Relaxed structures: In4Ga2P5As

One point defect at a time was put into In4Ga2P5As: P vacancy (site 3 of 5); P vacancy (site 5 of 5); In vacancy (site 1 of 4). The perfect cell has 36 atoms. Its lattice was held, and the atoms relaxed.

In4Ga2P5As (Cm), relaxed in r2SCAN:
{"group": "Cm", "cell": {"a": 13.527, "b": 4.082, "c": 11.63, "beta": 115.16}, "sites": [["As", "2a", 0.0046, 0.5, 0.1235], ["Ga", "2a", 0.1663, 0.5, 0.8266], ["Ga", "2a", 0.3313, 0, 0.671], ["In", "2a", 0.0011, 0, 0.5117], ["In", "2a", 0.1727, 0.5, 0.3449], ["In", "2a", 0.328, 0, 0.1605], ["In", "2a", 0.4982, 0.5, 0.983], ["P", "2a", 0.1681, 0, 0.9393], ["P", "2a", 0.1746, 0, 0.4754], ["P", "2a", 0.3217, 0.5, 0.778], ["P", "2a", 0.337, 0.5, 0.2949], ["P", "2a", 0.4963, 0, 0.6412]]}

In4Ga2P5As (Cm), relaxed in PBEsol:
{"group": "Cm", "cell": {"a": 13.475, "b": 4.067, "c": 11.577, "beta": 115.16}, "sites": [["As", "2a", 0.0045, 0.5, 0.1236], ["Ga", "2a", 0.1665, 0.5, 0.8268], ["Ga", "2a", 0.3316, 0, 0.6712], ["In", "2a", 0.0011, 0, 0.5117], ["In", "2a", 0.1728, 0.5, 0.3451], ["In", "2a", 0.3276, 0, 0.1606], ["In", "2a", 0.4982, 0.5, 0.9827], ["P", "2a", 0.168, 0, 0.9392], ["P", "2a", 0.1745, 0, 0.4753], ["P", "2a", 0.3218, 0.5, 0.7779], ["P", "2a", 0.337, 0.5, 0.2949], ["P", "2a", 0.4964, 0, 0.6411]]}

A neutral P vacancy (site 3 of 5) in In4Ga2P5As (Cm), 36-atom cell, relaxed in r2SCAN:
35
Lattice="6.7636 6.1226 -0.0085 -6.7636 6.1226 0.0085 -4.9321 0 10.5322" pbc="T T T"
In -0.007 4.118 0.134
In -0.007 8.128 0.134
In 6.686 6.123 0.151
P 4.154 6.123 0.581
P -2.518 4.092 0.683
P -2.518 8.153 0.683
Ga 3.663 4.101 1.808
Ga 3.663 8.144 1.808
Ga -3.058 6.123 1.896
P 1.333 4.097 2.318
P -5.445 6.123 2.336
P 1.333 8.148 2.318
Ga 0.665 2.065 3.451
Ga -6.099 4.057 3.459
Ga 0.735 6.123 3.506
P -1.719 2.08 3.767
P -1.719 10.165 3.767
P -1.675 6.123 3.869
In -2.46 4.087 5.207
In -8.915 6.123 5.212
In -2.46 8.158 5.207
P -5.025 4.125 5.557
P 1.987 6.123 5.551
P -5.025 8.12 5.557
In -6.153 6.123 6.795
In 1.199 4.095 6.877
In 1.199 8.151 6.877
P -1.272 3.97 7.477
P -1.272 8.275 7.477
In -1.927 6.123 8.78
In -8.501 4.338 8.877
In -8.501 7.907 8.877
As -4.559 6.123 9.042
As -4.332 2.02 9.203
As -4.332 10.225 9.203

A neutral P vacancy (site 3 of 5) in In4Ga2P5As (Cm), 36-atom cell, relaxed in PBEsol:
35
Lattice="6.7375 6.1006 -0.0072 -6.7375 6.1006 0.0072 -4.9111 0 10.4836" pbc="T T T"
In 0 4.1 0.136
In 0 8.101 0.136
In -0.071 0 0.153
P 4.143 6.101 0.578
P -2.503 4.076 0.672
P -2.503 8.125 0.672
Ga 3.648 4.087 1.798
Ga 3.648 8.115 1.798
Ga -3.048 6.101 1.879
P 1.326 4.079 2.313
P -5.428 6.101 2.325
P 1.326 8.122 2.313
Ga -6.08 4.046 3.449
Ga -6.08 8.155 3.449
Ga 0.727 6.101 3.489
P -1.719 2.076 3.757
P -1.673 6.101 3.849
P -1.719 10.125 3.757
In -2.461 4.079 5.187
In -8.89 6.101 5.193
In -2.461 8.122 5.187
P -5.016 4.127 5.546
P 1.982 6.101 5.523
P -5.016 8.075 5.546
In 1.198 4.08 6.841
In -6.171 6.101 6.795
In 1.198 8.121 6.841
P -1.262 3.965 7.44
P -1.262 8.237 7.44
In -1.915 6.101 8.744
In -8.439 4.321 8.812
In -8.439 7.88 8.812
As -4.54 6.101 8.998
As -4.293 2.012 9.152
As -4.293 10.189 9.152

A neutral P vacancy (site 5 of 5) in In4Ga2P5As (Cm), 36-atom cell, relaxed in r2SCAN:
35
Lattice="6.7636 6.1226 -0.0085 -6.7636 6.1226 0.0085 -4.9321 0 10.5322" pbc="T T T"
In -0.02 4.048 0.047
In -0.02 8.197 0.047
P -2.571 4.054 0.596
P -2.571 8.192 0.596
P 4.31 6.123 0.678
In -6.566 6.123 1.065
Ga -2.615 6.123 1.686
Ga 3.632 4.118 1.83
Ga 3.632 8.127 1.83
P 1.281 4.138 2.258
P 1.281 8.107 2.258
Ga 0.57 2.102 3.278
Ga 0.57 10.143 3.278
Ga 0.697 6.123 3.468
P -1.771 2.054 3.785
P -1.689 6.123 3.822
P -1.771 10.191 3.785
In -2.482 4.077 5.157
In 4.329 6.123 5.152
In -2.482 8.168 5.157
P -5.026 4.089 5.395
P -5.026 8.156 5.395
P 1.803 6.123 5.546
In -5.58 6.123 6.819
In 1.199 4.06 6.935
In 1.199 8.185 6.935
P -1.295 4.064 7.427
P -8.035 6.123 7.436
P -1.295 8.181 7.427
In -1.936 2.024 8.824
In -1.936 10.222 8.824
In -1.714 6.123 8.872
As -4.336 6.123 9.136
As -4.471 1.804 9.382
As -4.471 10.442 9.382

A neutral P vacancy (site 5 of 5) in In4Ga2P5As (Cm), 36-atom cell, relaxed in PBEsol:
35
Lattice="6.7375 6.1006 -0.0072 -6.7375 6.1006 0.0072 -4.9111 0 10.4836" pbc="T T T"
In -0.025 4.024 0.038
In -0.025 8.178 0.038
P -2.564 4.032 0.584
P -2.564 8.169 0.584
P 4.322 6.101 0.672
In -6.514 6.101 1.12
Ga -2.633 6.101 1.674
Ga 3.621 4.106 1.814
Ga 3.621 8.095 1.814
P 1.275 4.122 2.238
P 1.275 8.079 2.238
Ga 0.575 2.091 3.261
Ga 0.575 10.11 3.261
Ga 0.689 6.101 3.445
P -1.759 2.045 3.766
P -1.687 6.101 3.804
P -1.759 10.156 3.766
In -2.469 4.062 5.133
In 4.315 6.101 5.13
In -2.469 8.139 5.133
P -5.003 4.071 5.37
P -5.003 8.13 5.37
P 1.795 6.101 5.519
In -5.551 6.101 6.788
In 1.196 4.046 6.903
In 1.196 8.155 6.903
P -1.291 4.045 7.394
P -8 6.101 7.403
P -1.291 8.156 7.394
In -1.942 2.014 8.784
In -1.688 6.101 8.832
In -1.942 10.187 8.784
As -4.306 6.101 9.095
As -4.471 1.757 9.352
As -4.471 10.445 9.352

A neutral In vacancy (site 1 of 4) in In4Ga2P5As (Cm), 36-atom cell, spin-polarized, relaxed in r2SCAN:
35
Lattice="6.7636 6.1226 -0.0085 -6.7636 6.1226 0.0085 -4.9321 0 10.5322" pbc="T T T"
In -0.044 3.926 0.107
In -0.044 8.319 0.107
P -2.559 4.084 0.596
P 4.094 6.123 0.6
P -2.559 8.162 0.596
Ga -3.077 2.062 1.8
Ga -3.043 6.123 1.809
Ga -3.077 10.184 1.8
P 1.326 4.083 2.289
P 1.326 8.162 2.289
P -5.342 6.123 2.453
Ga 0.677 6.123 3.43
Ga 0.669 2.069 3.451
Ga -6.095 4.054 3.459
P -1.71 2.036 3.76
P -1.691 6.123 3.779
P -1.71 10.209 3.76
In -2.404 4.074 5.136
In 4.333 6.123 5.133
In -2.404 8.171 5.136
P -4.934 4.063 5.541
P 1.796 6.123 5.509
P -4.934 8.183 5.541
In -5.547 6.123 6.898
In 1.242 4.102 6.987
In 1.242 8.144 6.987
P -1.279 4.04 7.424
P -8.02 6.123 7.417
P -1.279 8.205 7.424
In -1.944 2.003 8.836
In -1.808 6.123 8.771
In -1.944 10.242 8.836
As -4.388 6.123 9.25
As -4.483 1.622 9.385
As -4.483 10.623 9.385

A neutral In vacancy (site 1 of 4) in In4Ga2P5As (Cm), 36-atom cell, spin-polarized, relaxed in PBEsol (doubtful):
35
Lattice="6.7375 6.1006 -0.0072 -6.7375 6.1006 0.0072 -4.9111 0 10.4836" pbc="T T T"
In -0.052 3.882 0.143
In -0.052 8.319 0.143
P -2.564 4.057 0.599
P 4.339 6.101 0.562
P -2.564 8.144 0.599
Ga 3.699 4.112 1.747
Ga 3.699 8.089 1.747
Ga -3.101 6.101 1.817
P -5.437 6.101 2.232
P 1.34 4.055 2.288
P 1.34 8.146 2.288
Ga -6.046 4.103 3.418
Ga 0.654 6.101 3.388
Ga -6.046 8.098 3.418
P -1.692 2.032 3.737
P -1.692 10.17 3.737
P -1.706 6.101 3.76
In -2.396 4.052 5.115
In 4.317 6.101 5.097
In -2.396 8.149 5.115
P -4.917 4.038 5.53
P 1.779 6.101 5.472
P -4.917 8.163 5.53
In -5.505 6.101 6.874
In 1.223 4.102 6.966
In 1.223 8.099 6.966
P -1.3 4.04 7.416
P -7.988 6.101 7.378
P -1.3 8.161 7.416
In -1.939 1.986 8.801
In -1.782 6.101 8.825
In -1.939 10.215 8.801
As -4.378 6.101 9.237
As -4.488 1.484 9.376
As -4.488 10.717 9.376
